Tetragonal WMoCr from first principles

The starting structure is a calculated one from the Alexandria database (agm003598598).

We optimised the atoms and lattice with plane-wave r2SCAN in our DFT code, keeping the symmetry. We then ran the hybrid HSE06 (our DFT code) and the hybrid HSE12s+SOC (our DFT code) on the result. For comparison we relaxed it with PBEsol (our DFT code).

Computing times, on virtual CPUs of a shared AMD EPYC server
Method | k-points | One run
r2SCAN (our DFT code) | 12×12×4 | 51 s on 1 CPU
r2SCAN (VASP) | 12×12×4 | not given
PBEsol (our DFT code) | 12×12×4 | 26 s on 1 CPU
mBEEF (VASP) | 12×12×4 | not given
r2SCAN (our DFT code, second run) | 12×12×4 | 28 s on 1 CPU
HSE06 (our DFT code) | 11×11×4 | 61 s on 6 CPUs
HSE12s+SOC (our DFT code) | 11×11×4 | 2.3 min on 16 CPUs
One run is the wall time to compute the 6-atom cell from scratch, at fixed geometry with those k-points, plus any analysis of its bands, orbitals and charges, which differs between methods.

The properties listed below are for a state with no moment on Cr. HSE06 tends to make a metal's bands too wide and its moments too large, so a GGA is often nearer to measurement. HSE12s+SOC tends to make a metal's bands too wide and its moments too large, so a GGA is often nearer to measurement. HSE12s is a refit of the screened hybrid HSE06, with more exact exchange of half the range. The density of states is a broadened average over interpolated bands, and can be 20% or more from the value at the Fermi level itself.

{"space_group": "P4/nmm (No. 129, origin choice 1)", "abc_angstrom": [3.067, 3.067, 9.179], "angles": [90, 90, 90], "sites": [["Cr", "2c", 0, 0.5, 0.0772], ["Mo", "2c", 0, 0.5, 0.4141], ["W", "2c", 0.5, 0, 0.2353]]}

Property | Method and value
Formation energy (eV/atom) | r2SCAN gives 0.163, PBEsol gives 0.073
Volume per atom (Å³) | r2SCAN gives 14.39, PBEsol gives 14.15
Bulk modulus (GPa) | PBEsol gives 289
Density of states at E_F (states/eV per atom) | r2SCAN gives 0.55, HSE06 gives 0.38, PBEsol gives 0.64, HSE12s+SOC gives 0.32
Shear modulus (GPa) | PBEsol gives 122
Debye temperature from elasticity (K) | PBEsol gives 423
Highest phonon at Γ (cm⁻¹) | PBEsol gives 308

It has no band gap in r2SCAN, and the states at the Fermi level are mainly Cr d and Mo d. It has none in HSE06 or HSE12s+SOC either.

At 0 K, PBEsol finds no imaginary vibration at the zone centre. In r2SCAN it is unstable against its elements.